Relaxed structures: CoNi2Al3

Shear strain was applied to CoNi2Al3 between [100] and [001]. The strain is the decrease of the right angle between them, in hundredths of a radian. Only the atoms relaxed in the strained cells.

CoNi2Al3 (P4/mmm), +2.25% shear strain between [100] and [001], relaxed in PBEsol (GPAW):
{"group": "P2/m", "cell": {"a": 2.828, "b": 2.828, "c": 8.734, "beta": 91.29}, "sites": [["Al", "1h", 0.5, 0.5, 0.5], ["Al", "2n", 0.499, 0.5, 0.8359], ["Co", "1a", 0, 0, 0], ["Ni", "2m", 0.0007, 0, 0.3314]]}

CoNi2Al3 (P4/mmm), +4.5% shear strain between [100] and [001], relaxed in PBEsol (GPAW):
{"group": "P2/m", "cell": {"a": 2.829, "b": 2.828, "c": 8.735, "beta": 92.58}, "sites": [["Al", "1h", 0.5, 0.5, 0.5], ["Al", "2n", 0.498, 0.5, 0.836], ["Co", "1a", 0, 0, 0], ["Ni", "2m", 0.0013, 0, 0.3314]]}

CoNi2Al3 (P4/mmm), +6.75% shear strain between [100] and [001], relaxed in PBEsol (GPAW):
{"group": "P2/m", "cell": {"a": 2.83, "b": 2.828, "c": 8.738, "beta": 93.87}, "sites": [["Al", "1h", 0.5, 0.5, 0.5], ["Al", "2n", 0.4969, 0.5, 0.836], ["Co", "1a", 0, 0, 0], ["Ni", "2m", 0.002, 0, 0.3314]]}
